Relaxed structures: TaCo3

In TaCo3, one Ta atom in 8 was replaced by Nb or W. All runs used one cell of 32 atoms, in which the atoms and the lattice relaxed.

Nb substituting for Ta in TaCo3 (I4/mmm), 1 in 8, spin-polarized, relaxed in r2SCAN:
{"group": "P4/mmm", "cell": {"a": 7.216, "c": 7.437}, "sites": [["Co", "1b", 0, 0, 0.5], ["Co", "1d", 0.5, 0.5, 0.5], ["Co", "2e", 0, 0.5, 0.5], ["Co", "4j", 0.2501, 0.2501, 0], ["Co", "8s", 0, 0.2499, 0.2503], ["Co", "8t", 0.2498, 0.5, 0.2499], ["Nb", "1a", 0, 0, 0], ["Ta", "1c", 0.5, 0.5, 0], ["Ta", "2f", 0, 0.5, 0], ["Ta", "4k", 0.2503, 0.2503, 0.5]]}

Nb substituting for Ta in TaCo3 (I4/mmm), 1 in 8, spin-polarized, relaxed in PBEsol:
{"group": "P4/mmm", "cell": {"a": 7.2, "c": 7.26}, "sites": [["Co", "1b", 0, 0, 0.5], ["Co", "1d", 0.5, 0.5, 0.5], ["Co", "2e", 0, 0.5, 0.5], ["Co", "4j", 0.2499, 0.2499, 0], ["Co", "8s", 0, 0.2499, 0.25], ["Co", "8t", 0.25, 0.5, 0.25], ["Nb", "1a", 0, 0, 0], ["Ta", "1c", 0.5, 0.5, 0], ["Ta", "2f", 0, 0.5, 0], ["Ta", "4k", 0.25, 0.25, 0.5]]}

W substituting for Ta in TaCo3 (I4/mmm), 1 in 8, spin-polarized, relaxed in r2SCAN:
{"group": "P4/mmm", "cell": {"a": 7.227, "c": 7.357}, "sites": [["Co", "1b", 0, 0, 0.5], ["Co", "1d", 0.5, 0.5, 0.5], ["Co", "2e", 0, 0.5, 0.5], ["Co", "4j", 0.2479, 0.2479, 0], ["Co", "8s", 0, 0.2461, 0.2471], ["Co", "8t", 0.2485, 0.5, 0.2497], ["Ta", "1c", 0.5, 0.5, 0], ["Ta", "2f", 0, 0.5, 0], ["Ta", "4k", 0.2496, 0.2496, 0.5], ["W", "1a", 0, 0, 0]]}

W substituting for Ta in TaCo3 (I4/mmm), 1 in 8, spin-polarized, relaxed in PBEsol:
{"group": "P4/mmm", "cell": {"a": 7.192, "c": 7.239}, "sites": [["Co", "1b", 0, 0, 0.5], ["Co", "1d", 0.5, 0.5, 0.5], ["Co", "2e", 0, 0.5, 0.5], ["Co", "4j", 0.2476, 0.2476, 0], ["Co", "8s", 0, 0.2473, 0.2473], ["Co", "8t", 0.2496, 0.5, 0.2495], ["Ta", "1c", 0.5, 0.5, 0], ["Ta", "2f", 0, 0.5, 0], ["Ta", "4k", 0.2498, 0.2498, 0.5], ["W", "1a", 0, 0, 0]]}
